Relaxed structures: MgSiO3

In MgSiO3, one Mg atom in 12 was replaced by Ru, Pd or Hf. All runs used one cell of 60 atoms, in which the atoms and the lattice relaxed.

Ru substituting for Mg in MgSiO3 (Cmcm), 1 in 12, relaxed in HSE06:
60
Lattice="8.0307 0 0 4.0154 -4.5688 -6.6693 4.0154 4.5999 -6.6907" pbc="T T T"
O 8.049 -0.57 -11.702
O 10.69 -0.57 -11.702
O 13.384 -0.648 -11.689
O 6.696 1.167 -10.391
O 9.369 1.193 -10.373
O 12.042 1.167 -10.391
Si 8.049 0.035 -9.996
Si 10.689 0.035 -9.996
Si 13.384 0.02 -10.034
O 6.707 -1.127 -9.669
O 12.032 -1.127 -9.669
O 9.369 -1.081 -9.598
Mg 8.039 -2.372 -8.408
Mg 10.699 -2.372 -8.408
O 5.354 0.672 -8.367
Mg 6.703 2.196 -8.427
Mg 12.035 2.196 -8.427
Mg 5.354 -2.368 -8.346
O 8.03 0.691 -8.342
O 10.708 0.691 -8.342
Mg 9.369 2.221 -8.316
O 6.698 -1.151 -7.072
O 12.04 -1.151 -7.072
O 9.369 -1.139 -7.052
O 5.354 3.51 -7.133
O 8.019 3.467 -7.055
O 10.719 3.467 -7.055
Si 6.723 -4.501 -6.695
Si 12.015 -4.501 -6.695
Si 5.354 -0.031 -6.69
Si 8.041 -0.002 -6.678
Si 10.698 -0.002 -6.678
Si 9.369 4.593 -6.688
O 5.354 -3.392 -6.306
O 8.046 -3.408 -6.291
O 10.692 -3.408 -6.291
O 4.02 1.106 -6.331
O 6.688 1.106 -6.331
O 9.369 1.148 -6.302
Ru 5.354 2.504 -5.45
Mg 4.018 -2.185 -4.967
Mg 6.689 -2.185 -4.967
Mg 9.369 -2.185 -5.049
O 5.354 -0.678 -5.011
O 8.032 -0.675 -5.012
O 10.706 -0.675 -5.012
Mg 7.972 2.407 -4.953
Mg 10.766 2.407 -4.953
O 3.989 1.109 -3.677
O 6.718 1.109 -3.677
O 9.369 1.138 -3.701
Si 5.354 0.015 -3.354
Si 2.677 -0.007 -3.341
Si 8.03 -0.007 -3.341
O 4.008 -1.164 -2.961
O 6.699 -1.164 -2.961
O 9.369 -1.149 -2.965
O 2.676 0.682 -1.664
O 5.354 0.662 -1.664
O 8.032 0.682 -1.664

Ru substituting for Mg in MgSiO3 (Cmcm), 1 in 12, relaxed in PBEsol:
60
Lattice="8.0667 0 0 4.0334 -4.5833 -6.6918 4.0334 4.6109 -6.7108" pbc="T T T"
O 13.444 -0.657 -11.727
O 8.091 -0.577 -11.742
O 10.731 -0.577 -11.742
O 6.727 1.172 -10.427
O 9.411 1.202 -10.402
O 12.095 1.172 -10.427
Si 13.444 0.016 -10.067
Si 8.086 0.032 -10.025
Si 10.736 0.032 -10.025
O 6.738 -1.141 -9.701
O 12.084 -1.141 -9.701
O 9.411 -1.095 -9.629
Mg 5.378 -2.372 -8.379
Mg 8.075 -2.378 -8.432
Mg 10.747 -2.378 -8.432
O 5.378 0.669 -8.396
O 8.066 0.691 -8.366
O 10.756 0.691 -8.366
Mg 6.733 2.201 -8.439
Mg 9.411 2.231 -8.355
Mg 12.09 2.201 -8.439
O 5.378 3.51 -7.157
O 6.73 -1.163 -7.092
O 9.411 -1.153 -7.073
O 12.092 -1.163 -7.092
O 8.054 3.466 -7.075
O 10.769 3.466 -7.075
Si 6.755 -4.512 -6.718
Si 12.067 -4.512 -6.718
Si 5.378 -0.03 -6.709
Si 8.078 -0.005 -6.698
Si 10.744 -0.005 -6.698
Si 9.411 4.602 -6.709
O 4.043 1.119 -6.357
O 6.713 1.119 -6.357
O 5.378 -3.393 -6.33
O 8.082 -3.412 -6.313
O 10.74 -3.412 -6.313
O 9.411 1.157 -6.322
Ru 5.378 2.515 -5.467
Mg 9.411 -2.197 -5.055
Mg 4.036 -2.195 -4.985
Mg 6.719 -2.195 -4.985
O 5.378 -0.68 -5.028
O 8.068 -0.678 -5.027
O 10.754 -0.678 -5.027
Mg 8.001 2.406 -4.975
Mg 10.821 2.406 -4.975
O 4.007 1.119 -3.689
O 6.748 1.119 -3.689
O 9.411 1.146 -3.711
Si 2.69 -0.009 -3.351
Si 5.378 0.019 -3.37
Si 8.066 -0.009 -3.351
O 4.027 -1.176 -2.971
O 6.729 -1.176 -2.971
O 9.411 -1.164 -2.974
O 2.687 0.684 -1.67
O 5.378 0.663 -1.669
O 8.069 0.684 -1.67

Ru substituting for Mg in MgSiO3 (Cmcm), 1 in 12, relaxed in r2SCAN:
60
Lattice="8.0477 0 0 4.0239 -4.5761 -6.6815 4.0239 4.604 -6.7007" pbc="T T T"
O 13.413 -0.653 -11.709
O 8.063 -0.568 -11.721
O 10.715 -0.568 -11.721
O 6.709 1.169 -10.409
O 9.389 1.196 -10.39
O 12.069 1.169 -10.409
Si 13.413 0.018 -10.051
Si 8.066 0.035 -10.011
Si 10.712 0.035 -10.011
O 6.721 -1.133 -9.685
O 12.057 -1.133 -9.685
O 9.389 -1.087 -9.615
Mg 5.365 -2.369 -8.366
Mg 8.056 -2.373 -8.421
Mg 10.722 -2.373 -8.421
O 5.365 0.67 -8.381
O 8.047 0.691 -8.356
O 10.73 0.691 -8.356
Mg 6.717 2.199 -8.433
Mg 12.061 2.199 -8.433
Mg 9.389 2.226 -8.335
O 6.713 -1.159 -7.084
O 12.065 -1.159 -7.084
O 9.389 -1.146 -7.064
O 5.365 3.511 -7.146
O 8.035 3.467 -7.065
O 10.743 3.467 -7.065
Si 6.738 -4.504 -6.709
Si 12.039 -4.504 -6.709
Si 5.365 -0.035 -6.701
Si 8.059 -0.006 -6.689
Si 10.719 -0.006 -6.689
Si 9.389 4.596 -6.698
O 5.365 -3.393 -6.318
O 8.063 -3.411 -6.303
O 10.715 -3.411 -6.303
O 4.026 1.105 -6.344
O 6.704 1.105 -6.344
O 9.389 1.149 -6.312
Ru 5.365 2.507 -5.451
Mg 9.389 -2.195 -5.052
Mg 4.027 -2.192 -4.976
Mg 6.703 -2.192 -4.976
O 5.365 -0.682 -5.02
O 8.05 -0.68 -5.02
O 10.728 -0.68 -5.02
Mg 7.987 2.404 -4.965
Mg 10.791 2.404 -4.965
O 3.997 1.11 -3.683
O 6.733 1.11 -3.683
O 9.389 1.14 -3.708
Si 5.365 0.015 -3.361
Si 2.683 -0.009 -3.347
Si 8.047 -0.009 -3.347
O 4.017 -1.17 -2.964
O 6.713 -1.17 -2.964
O 9.389 -1.155 -2.968
O 2.681 0.685 -1.667
O 5.365 0.663 -1.667
O 8.049 0.685 -1.667

Ru substituting for Mg in MgSiO3 (Cmcm), 1 in 12, relaxed in r2SCAN+D3(BJ):
60
Lattice="8.0226 0 0 4.0113 -4.5556 -6.658 4.0113 4.5819 -6.6761" pbc="T T T"
O 13.371 -0.652 -11.668
O 8.035 -0.566 -11.678
O 10.684 -0.566 -11.678
O 6.687 1.167 -10.372
O 9.36 1.193 -10.354
O 12.032 1.167 -10.372
Si 8.04 0.033 -9.975
Si 10.679 0.033 -9.975
Si 13.371 0.016 -10.014
O 6.699 -1.133 -9.648
O 9.36 -1.087 -9.579
O 12.02 -1.133 -9.648
Mg 8.031 -2.359 -8.389
Mg 10.688 -2.359 -8.389
Mg 6.696 2.193 -8.398
Mg 12.023 2.193 -8.398
Mg 5.348 -2.353 -8.342
O 5.348 0.667 -8.349
O 8.023 0.687 -8.326
O 10.697 0.687 -8.326
Mg 9.36 2.22 -8.309
O 6.693 -1.16 -7.06
O 12.027 -1.16 -7.06
O 5.348 3.492 -7.124
O 9.36 -1.146 -7.04
O 8.009 3.445 -7.041
O 10.711 3.445 -7.041
Si 6.717 -4.484 -6.685
Si 12.002 -4.484 -6.685
Si 5.348 -0.037 -6.677
Si 8.034 -0.008 -6.664
Si 10.685 -0.008 -6.664
Si 9.36 4.574 -6.674
O 5.348 -3.375 -6.294
O 8.038 -3.391 -6.28
O 10.681 -3.391 -6.28
O 4.011 1.101 -6.321
O 6.686 1.101 -6.321
O 9.36 1.148 -6.288
Ru 5.348 2.493 -5.429
Mg 4.014 -2.188 -4.961
Mg 6.683 -2.188 -4.961
Mg 9.36 -2.19 -5.027
O 5.348 -0.679 -5.003
O 8.025 -0.679 -5.001
O 10.695 -0.679 -5.001
Mg 7.964 2.386 -4.95
Mg 10.755 2.386 -4.95
O 3.985 1.11 -3.672
O 6.711 1.11 -3.672
O 9.36 1.139 -3.697
Si 2.675 -0.009 -3.335
Si 5.348 0.016 -3.35
Si 8.021 -0.009 -3.335
O 4.005 -1.168 -2.952
O 6.691 -1.168 -2.952
O 9.36 -1.153 -2.956
O 2.673 0.682 -1.662
O 5.348 0.66 -1.661
O 8.024 0.682 -1.662

Pd substituting for Mg in MgSiO3 (Cmcm), 1 in 12, spin-polarized, relaxed in HSE06:
60
Lattice="8.0506 0 0 4.0253 -4.5765 -6.6693 4.0253 4.5981 -6.6841" pbc="T T T"
Si 13.414 0.022 -13.351
O 13.414 -0.647 -11.692
O 8.019 -0.549 -11.689
O 10.758 -0.549 -11.689
O 6.689 1.181 -10.384
O 9.389 1.19 -10.381
O 12.089 1.181 -10.384
Si 13.414 0.015 -10.021
Si 8.023 0.075 -10
Si 10.755 0.075 -10
O 6.716 -1.121 -9.663
O 12.062 -1.121 -9.663
O 9.389 -1.079 -9.599
Mg 5.364 -2.376 -8.38
O 8.049 0.687 -8.356
O 10.729 0.687 -8.356
Mg 9.389 2.207 -8.356
Mg 8.037 -2.4 -8.299
Mg 10.741 -2.4 -8.299
O 5.364 0.671 -8.349
Mg 6.701 2.203 -8.305
Mg 12.077 2.203 -8.305
O 6.709 -1.157 -7.063
O 12.069 -1.157 -7.063
O 9.389 -1.143 -7.065
O 5.364 3.495 -7.096
O 8.038 3.452 -7.046
O 10.74 3.452 -7.046
Si 6.694 -4.555 -6.695
Si 12.084 -4.555 -6.695
Si 5.364 0.012 -6.673
Si 8.049 -0.007 -6.681
Si 10.729 -0.007 -6.681
O 5.364 -3.402 -6.314
O 8.053 -3.421 -6.311
O 10.725 -3.421 -6.311
O 3.988 1.114 -6.34
O 6.739 1.114 -6.34
O 9.389 1.141 -6.314
Mg 8.019 2.41 -5.064
Mg 10.759 2.41 -5.064
Mg 4.025 -2.186 -5.033
Mg 6.703 -2.186 -5.033
Mg 9.389 -2.198 -4.979
O 5.364 -0.671 -5.01
O 8.052 -0.684 -5.013
O 10.726 -0.684 -5.013
Pd 5.364 2.451 -4.736
O 4.001 1.091 -3.675
O 6.726 1.091 -3.675
O 9.389 1.135 -3.713
Si 2.668 -0.02 -3.342
Si 5.364 -0.041 -3.327
Si 8.059 -0.02 -3.342
O 4.018 -1.172 -2.958
O 6.709 -1.172 -2.958
O 9.389 -1.153 -2.969
O 2.677 0.67 -1.674
O 5.364 0.652 -1.664
O 8.05 0.67 -1.674

Pd substituting for Mg in MgSiO3 (Cmcm), 1 in 12, spin-polarized, relaxed in PBEsol:
60
Lattice="8.0864 0 0 4.0432 -4.5906 -6.6919 4.0432 4.6118 -6.7064" pbc="T T T"
O 13.474 -0.654 -11.73
O 8.054 -0.546 -11.727
O 10.807 -0.546 -11.727
O 6.718 1.191 -10.419
O 9.431 1.203 -10.415
O 12.143 1.191 -10.419
Si 13.474 0.012 -10.054
Si 8.058 0.078 -10.032
Si 10.804 0.078 -10.032
O 6.748 -1.133 -9.696
O 12.114 -1.133 -9.696
O 9.431 -1.086 -9.625
Mg 5.387 -2.377 -8.398
O 5.387 0.673 -8.377
O 8.086 0.689 -8.384
O 10.776 0.689 -8.384
Mg 9.431 2.218 -8.379
Mg 8.073 -2.405 -8.339
Mg 10.788 -2.405 -8.339
Mg 6.731 2.212 -8.331
Mg 12.131 2.212 -8.331
O 6.739 -1.169 -7.085
O 9.431 -1.157 -7.089
O 12.122 -1.169 -7.085
O 5.387 3.499 -7.119
O 8.072 3.454 -7.069
O 10.789 3.454 -7.069
Si 6.724 -4.568 -6.721
Si 12.138 -4.568 -6.721
Si 5.387 0.018 -6.691
Si 8.085 -0.009 -6.704
Si 10.776 -0.009 -6.704
Si 9.431 4.61 -6.703
O 4.004 1.124 -6.363
O 6.771 1.124 -6.363
O 5.387 -3.404 -6.339
O 8.088 -3.426 -6.332
O 10.773 -3.426 -6.332
O 9.431 1.149 -6.337
Mg 8.044 2.409 -5.074
Mg 10.817 2.409 -5.074
Mg 4.043 -2.195 -5.049
Mg 6.732 -2.195 -5.049
Mg 9.431 -2.21 -5.004
O 5.387 -0.671 -5.026
O 8.088 -0.688 -5.03
O 10.773 -0.688 -5.03
Pd 5.387 2.462 -4.755
O 4.019 1.102 -3.683
O 6.756 1.102 -3.683
O 9.431 1.144 -3.726
Si 2.678 -0.023 -3.355
Si 8.097 -0.023 -3.355
Si 5.387 -0.037 -3.341
O 4.035 -1.183 -2.97
O 6.74 -1.183 -2.97
O 9.431 -1.168 -2.979
O 2.688 0.672 -1.681
O 5.387 0.653 -1.67
O 8.087 0.672 -1.681

Pd substituting for Mg in MgSiO3 (Cmcm), 1 in 12, spin-polarized, relaxed in r2SCAN:
60
Lattice="8.0675 0 0 4.0338 -4.5815 -6.6799 4.0338 4.6031 -6.6948" pbc="T T T"
Si 13.442 0.022 -13.372
O 13.442 -0.65 -11.71
O 8.032 -0.543 -11.708
O 10.785 -0.543 -11.708
O 6.703 1.185 -10.401
O 9.409 1.195 -10.398
O 12.115 1.185 -10.401
Si 13.442 0.014 -10.036
Si 8.039 0.078 -10.015
Si 10.778 0.078 -10.015
O 6.731 -1.126 -9.678
O 12.087 -1.126 -9.678
O 9.409 -1.082 -9.612
Mg 5.375 -2.374 -8.388
O 5.375 0.673 -8.362
O 8.067 0.688 -8.37
O 10.751 0.688 -8.37
Mg 9.409 2.213 -8.364
Mg 8.054 -2.398 -8.32
Mg 10.763 -2.398 -8.32
Mg 6.715 2.209 -8.318
Mg 12.102 2.209 -8.318
O 6.723 -1.162 -7.075
O 12.094 -1.162 -7.075
O 9.409 -1.147 -7.078
O 5.375 3.497 -7.106
O 8.055 3.453 -7.058
O 10.763 3.453 -7.058
Si 6.709 -4.558 -6.707
Si 12.109 -4.558 -6.707
Si 5.375 0.013 -6.683
Si 8.066 -0.008 -6.692
Si 10.751 -0.008 -6.692
O 3.995 1.116 -6.35
O 6.754 1.116 -6.35
O 5.375 -3.402 -6.324
O 8.071 -3.421 -6.321
O 10.746 -3.421 -6.321
O 9.409 1.144 -6.324
Mg 8.033 2.407 -5.067
Mg 10.785 2.407 -5.067
Mg 4.033 -2.192 -5.04
Mg 6.717 -2.192 -5.04
Mg 9.409 -2.205 -4.992
O 5.375 -0.672 -5.017
O 8.069 -0.687 -5.021
O 10.748 -0.687 -5.021
Pd 5.375 2.452 -4.755
O 4.006 1.092 -3.678
O 6.743 1.092 -3.678
O 9.409 1.138 -3.719
Si 2.673 -0.021 -3.348
Si 5.375 -0.041 -3.332
Si 8.077 -0.021 -3.348
O 4.026 -1.178 -2.961
O 6.723 -1.178 -2.961
O 9.409 -1.158 -2.972
O 2.682 0.671 -1.676
O 5.375 0.654 -1.668
O 8.068 0.671 -1.676

Pd substituting for Mg in MgSiO3 (Cmcm), 1 in 12, spin-polarized, relaxed in r2SCAN+D3(BJ):
60
Lattice="8.0421 0 0 4.021 -4.5609 -6.6569 4.021 4.581 -6.6707" pbc="T T T"
Si 13.4 0.02 -13.325
O 13.4 -0.649 -11.667
O 8.005 -0.541 -11.667
O 10.753 -0.541 -11.667
O 6.681 1.183 -10.366
O 9.379 1.192 -10.363
O 12.077 1.183 -10.366
Si 13.4 0.013 -10.001
Si 8.014 0.077 -9.98
Si 10.744 0.077 -9.98
O 6.71 -1.126 -9.642
O 9.379 -1.082 -9.576
O 12.048 -1.126 -9.642
Mg 5.358 -2.359 -8.357
Mg 8.029 -2.383 -8.295
Mg 10.729 -2.383 -8.295
O 5.358 0.669 -8.333
O 8.041 0.685 -8.339
O 10.717 0.685 -8.339
Mg 6.694 2.203 -8.29
Mg 9.379 2.207 -8.33
Mg 12.064 2.203 -8.29
O 6.702 -1.161 -7.051
O 12.056 -1.161 -7.051
O 9.379 -1.147 -7.054
O 5.358 3.475 -7.081
O 8.03 3.433 -7.034
O 10.728 3.433 -7.034
Si 6.688 -4.537 -6.684
Si 12.07 -4.537 -6.684
Si 5.358 0.013 -6.659
Si 8.041 -0.009 -6.668
Si 10.717 -0.009 -6.668
O 5.358 -3.383 -6.301
O 8.046 -3.402 -6.298
O 10.712 -3.402 -6.298
O 3.983 1.115 -6.327
O 6.733 1.115 -6.327
O 9.379 1.143 -6.3
Mg 4.02 -2.187 -5.021
Mg 6.696 -2.187 -5.021
Mg 9.379 -2.2 -4.979
O 5.358 -0.67 -4.999
O 8.044 -0.685 -5.003
O 10.714 -0.685 -5.003
Mg 8.009 2.389 -5.045
Mg 10.749 2.389 -5.045
Pd 5.358 2.438 -4.742
O 3.992 1.09 -3.667
O 6.724 1.09 -3.667
O 9.379 1.137 -3.709
Si 2.664 -0.023 -3.336
Si 5.358 -0.042 -3.32
Si 8.052 -0.023 -3.336
O 9.379 -1.158 -2.96
O 4.013 -1.177 -2.949
O 6.703 -1.177 -2.949
O 2.674 0.668 -1.671
O 5.358 0.651 -1.663
O 8.042 0.668 -1.671

Hf substituting for Mg in MgSiO3 (Cmcm), 1 in 12, relaxed in HSE06:
{"group": "Imm2", "cell": {"a": 8.054, "b": 13.333, "c": 9.244}, "sites": [["Hf", "2b", 0, 0.5, 0.5941], ["Mg", "2a", 0, 0, 0.5943], ["Mg", "4c", 0.1669, 0.5, 0.0915], ["Mg", "4c", 0.1675, 0, 0.1055], ["Mg", "4d", 0, 0.2463, 0.0699], ["Mg", "8e", 0.1668, 0.2485, 0.5697], ["O", "2a", 0, 0, 0.2674], ["O", "2b", 0, 0.5, 0.2519], ["O", "4c", 0.1659, 0.5, 0.7857], ["O", "4c", 0.167, 0, 0.7585], ["O", "4d", 0, 0.0978, 0.9563], ["O", "4d", 0, 0.1543, 0.7084], ["O", "4d", 0, 0.248, 0.4019], ["O", "4d", 0, 0.3515, 0.7089], ["O", "4d", 0, 0.3984, 0.9639], ["O", "8e", 0.1612, 0.3994, 0.4468], ["O", "8e", 0.1645, 0.0988, 0.4628], ["O", "8e", 0.1668, 0.2498, 0.9045], ["O", "8e", 0.1684, 0.1495, 0.2105], ["O", "8e", 0.1687, 0.3445, 0.2026], ["Si", "4d", 0, 0.1249, 0.3359], ["Si", "4d", 0, 0.3729, 0.3234], ["Si", "8e", 0.1671, 0.125, 0.8307], ["Si", "8e", 0.1682, 0.3746, 0.8404]]}

Hf substituting for Mg in MgSiO3 (Cmcm), 1 in 12, relaxed in PBEsol:
{"group": "Imm2", "cell": {"a": 8.101, "b": 13.379, "c": 9.264}, "sites": [["Hf", "2b", 0, 0.5, 0.5941], ["Mg", "2a", 0, 0, 0.594], ["Mg", "4c", 0.1666, 0, 0.1046], ["Mg", "4c", 0.1669, 0.5, 0.0914], ["Mg", "4d", 0, 0.2459, 0.0705], ["Mg", "8e", 0.1667, 0.2489, 0.5704], ["O", "2a", 0, 0, 0.2672], ["O", "2b", 0, 0.5, 0.2523], ["O", "4c", 0.1659, 0.5, 0.7831], ["O", "4c", 0.167, 0, 0.7589], ["O", "4d", 0, 0.0977, 0.9574], ["O", "4d", 0, 0.1541, 0.7076], ["O", "4d", 0, 0.2481, 0.4024], ["O", "4d", 0, 0.3519, 0.7073], ["O", "4d", 0, 0.3985, 0.9641], ["O", "8e", 0.1604, 0.3999, 0.4487], ["O", "8e", 0.1648, 0.0986, 0.4632], ["O", "8e", 0.1668, 0.2494, 0.9047], ["O", "8e", 0.1682, 0.1498, 0.2095], ["O", "8e", 0.169, 0.3449, 0.2022], ["Si", "4d", 0, 0.1249, 0.3359], ["Si", "4d", 0, 0.3729, 0.3234], ["Si", "8e", 0.1671, 0.1248, 0.8309], ["Si", "8e", 0.1685, 0.3744, 0.8402]]}

Hf substituting for Mg in MgSiO3 (Cmcm), 1 in 12, relaxed in r2SCAN:
{"group": "Imm2", "cell": {"a": 8.071, "b": 13.354, "c": 9.253}, "sites": [["Hf", "2b", 0, 0.5, 0.5941], ["Mg", "2a", 0, 0, 0.5938], ["Mg", "4c", 0.1669, 0.5, 0.0912], ["Mg", "4c", 0.1675, 0, 0.1047], ["Mg", "4d", 0, 0.2462, 0.0704], ["Mg", "8e", 0.1667, 0.2488, 0.5703], ["O", "2a", 0, 0, 0.2671], ["O", "2b", 0, 0.5, 0.2519], ["O", "4c", 0.1659, 0.5, 0.7856], ["O", "4c", 0.167, 0, 0.7584], ["O", "4d", 0, 0.0977, 0.9568], ["O", "4d", 0, 0.1543, 0.7081], ["O", "4d", 0, 0.248, 0.402], ["O", "4d", 0, 0.3515, 0.7084], ["O", "4d", 0, 0.3985, 0.9642], ["O", "8e", 0.1611, 0.3994, 0.4471], ["O", "8e", 0.1645, 0.0987, 0.4631], ["O", "8e", 0.1668, 0.2497, 0.9046], ["O", "8e", 0.1685, 0.1496, 0.2101], ["O", "8e", 0.1687, 0.3445, 0.2023], ["Si", "4d", 0, 0.1248, 0.3359], ["Si", "4d", 0, 0.3727, 0.3233], ["Si", "8e", 0.1671, 0.125, 0.8307], ["Si", "8e", 0.1683, 0.3746, 0.8405]]}

Hf substituting for Mg in MgSiO3 (Cmcm), 1 in 12, relaxed in r2SCAN+D3(BJ):
{"group": "Imm2", "cell": {"a": 8.044, "b": 13.307, "c": 9.208}, "sites": [["Hf", "2b", 0, 0.5, 0.5942], ["Mg", "2a", 0, 0, 0.5932], ["Mg", "4c", 0.1669, 0.5, 0.0907], ["Mg", "4c", 0.1675, 0, 0.1033], ["Mg", "4d", 0, 0.2462, 0.0712], ["Mg", "8e", 0.1667, 0.2491, 0.5709], ["O", "2a", 0, 0, 0.2666], ["O", "2b", 0, 0.5, 0.2521], ["O", "4c", 0.1662, 0.5, 0.7856], ["O", "4c", 0.1669, 0, 0.7583], ["O", "4d", 0, 0.0974, 0.9573], ["O", "4d", 0, 0.1545, 0.7077], ["O", "4d", 0, 0.2481, 0.4021], ["O", "4d", 0, 0.3512, 0.7081], ["O", "4d", 0, 0.3987, 0.9647], ["O", "8e", 0.1615, 0.3995, 0.4477], ["O", "8e", 0.1643, 0.0986, 0.4634], ["O", "8e", 0.1667, 0.2497, 0.9048], ["O", "8e", 0.1685, 0.1498, 0.2095], ["O", "8e", 0.1687, 0.3444, 0.202], ["Si", "4d", 0, 0.1248, 0.3357], ["Si", "4d", 0, 0.3729, 0.3235], ["Si", "8e", 0.1671, 0.125, 0.8307], ["Si", "8e", 0.1684, 0.3745, 0.8406]]}
